Relaxed structures: CeGaO3

Films of CeGaO3 with (100) faces were cut to different thicknesses. Each has the bulk's composition, and bare surfaces. The in-plane lattice was held at the bulk's, and all atoms relaxed.

CeGaO3 (Pnma), spin-polarized, relaxed in PBEsol:
{"group": "Pnma", "cell": {"a": 5.496, "b": 7.772, "c": 5.419}, "sites": [["Ce", "4c", 0.0394, 0.25, 0.4896], ["Ga", "4a", 0, 0, 0], ["O", "4c", 0.0159, 0.75, 0.0778], ["O", "8d", 0.2093, 0.5409, 0.71]]}

The (100) surface of CeGaO3 (Pnma), 5.5 Å film, spin-polarized, relaxed in PBEsol:
20
Lattice="7.772 0 0 0 5.4192 0 0 0 18.0492" pbc="T T F"
O 4.032 4.372 6.737
O 7.626 4.372 6.737
Ce 1.943 5.264 7.197
O 5.829 2.238 7.605
Ga 3.984 2.836 7.836
Ga 7.674 2.836 7.836
Ce 5.829 5.351 7.785
O 1.943 3.112 7.894
O 0.364 1.066 8.518
O 3.522 1.066 8.518
O 4.25 3.776 9.532
O 7.408 3.776 9.532
Ga 0.098 0.126 10.214
Ga 3.788 0.126 10.214
O 5.829 0.403 10.155
Ce 1.943 2.642 10.264
O 1.943 4.948 10.444
Ce 5.829 2.555 10.852
O 0.146 1.663 11.312
O 3.74 1.663 11.312

The (100) surface of CeGaO3 (Pnma), 8.2 Å film, spin-polarized, relaxed in PBEsol:
30
Lattice="7.772 0 0 0 5.4192 0 0 0 20.7973" pbc="T T F"
O 4.018 4.548 6.734
O 7.64 4.548 6.734
Ce 1.943 5.418 7.309
O 5.829 2.272 7.443
Ga 3.979 2.871 7.66
Ga 7.679 2.871 7.66
O 1.943 3.049 7.667
Ce 5.829 0.012 7.801
O 0.37 1.127 8.713
O 3.516 1.127 8.713
O 4.227 3.796 9.361
O 7.431 3.796 9.361
Ce 1.943 2.608 10.042
O 5.829 0.487 10.259
Ga 0 0 10.399
Ga 3.886 0 10.399
O 1.943 4.932 10.538
Ce 5.829 2.812 10.756
O 0.341 1.623 11.436
O 3.545 1.623 11.436
O 4.256 4.292 12.084
O 7.402 4.292 12.084
Ce 1.943 5.407 12.997
O 5.829 2.371 13.13
Ga 0.093 2.548 13.137
Ga 3.793 2.548 13.137
O 1.943 3.147 13.354
Ce 5.829 0.001 13.488
O 0.132 0.872 14.063
O 3.754 0.872 14.063
